BC2P (P2221)

BC2P was modelled from BC2N (P2221) by replacing N by P.

The geometry is from PBE (VASP, 520 eV cutoff) under symmetry constraints. Single-point runs followed with the hybrid HSE06@PBE (GPAW). Values from the machine-learned potential MACE-MPA-0 follow a separate relaxation.

Computing times, on virtual CPUs of a shared server
Method | k-points | One run
PBE (VASP) | 10×10×10 | not given
TPSS (VASP) | 10×10×10 | not given
HSE06@PBE (GPAW) | 5×6×6 | 4.9 min on 4 CPUs
MACE-MPA-0 | n/a | under 1 s on 1 CPU
One run is the wall time to compute the 8-atom cell from scratch, at fixed geometry with those k-points, plus any analysis of its bands, orbitals and charges, which differs between methods.

The formation energy's elemental references include diamond-cubic C and orthorhombic P.

data_BC2P
_symmetry_space_group_name_H-M 'P2221'
_symmetry_Int_Tables_number 17
_cell_length_a 4.056
_cell_length_b 4.079
_cell_length_c 4.035
_cell_angle_alpha 90
_cell_angle_beta 90
_cell_angle_gamma 90
loop_
_atom_site_label
_atom_site_fract_x
_atom_site_fract_y
_atom_site_fract_z
B1 0 0.7068 0.25
C1 0.5 0.2816 0.25
C2 0.7393 0.5 0
P1 0.2481 0 0

B has 2 C at 1.69 and 2 P at 1.86 Å.

Property | PBE | HSE06@PBE | MACE-MPA-0
Band gap (eV) | 0.78 | 1.63 | n/a
Formation energy (eV/atom) | 0.184 | n/a | 0.252
Volume per atom (Å³) | 8.35 | n/a | 8.31
Bulk modulus (GPa) | 251 | n/a | 164
Harmonic-mean electron mass (m_e) | 0.406 | n/a | n/a
Harmonic-mean hole mass (m_e) | 0.30 | n/a | n/a
Shear modulus (GPa) | 260 | n/a | 107
Highest TO phonon at Γ (cm⁻¹) | 1006 | n/a | 647

In PBE the gap is direct; the valence edge is mainly C p, B p and P p; the conduction edge is mainly C s and P p.

At 0 K, PBE finds no imaginary vibration at the zone centre. In PBE it is unstable against its elements.